Orthorhombic Mn3HgCd2 from first principles

This crystal was derived from Mn3HgZn2 (Pmmm; itself made from MnZn by substitution) by replacing Zn by Cd.

How was it computed?
VASP relaxed the cell in PBE, with PBE PAW potentials (Mn_pv, Cd, Hg), a 500 eV cutoff, Gaussian smearing of 0.1 eV. That geometry also served for r2SCAN (VASP).

Computing times, on virtual CPUs of a shared server
Method | k-points | One run
PBE (VASP) | 10×5×3 | 2.5 min on 12 CPUs
r2SCAN (VASP) | 10×5×3 | 8.9 min on 12 CPUs
One run is the wall time to compute the 12-atom cell from scratch, at fixed geometry with those k-points, plus any analysis of its bands, orbitals and charges, which differs between methods.

The density of states is a broadened average over interpolated bands, and can be 20% or more from the value at the Fermi level itself. The formation energy's elemental references include antiferromagnetic fcc Mn. The spins were started parallel, and another order may lie lower.

Where are the atoms?
data_Mn3HgCd2
_symmetry_space_group_name_H-M 'Pmmm'
_symmetry_Int_Tables_number 47
_cell_length_a 3.266
_cell_length_b 6.506
_cell_length_c 10.281
_cell_angle_alpha 90
_cell_angle_beta 90
_cell_angle_gamma 90
loop_
_atom_site_label
_atom_site_fract_x
_atom_site_fract_y
_atom_site_fract_z
Mn1 0 0.2341 0
Mn2 0 0.2569 0.3333
Cd1 0.5 0 0.5
Cd2 0.5 0.5 0.1593
Cd3 0.5 0.5 0.5
Hg1 0.5 0 0.1767

What is known of its stability?
In PBE it is unstable against its elements.

What does the calculation predict?
Property | Method and value
Formation energy (eV/atom) | PBE gives 0.304
Spin moment per atom (μB) | PBE gives 1.94, r2SCAN gives 2.04
Volume per atom (Å³) | PBE gives 18.20
Density of states within 0.4 eV of E_F (states/eV per atom) | PBE gives 0.73, r2SCAN gives 0.43

It has no band gap in PBE, and the states at the Fermi level are mainly Mn d. The machine-learned potential SevenNet-0 has no result, as it relaxes the parent to another structure.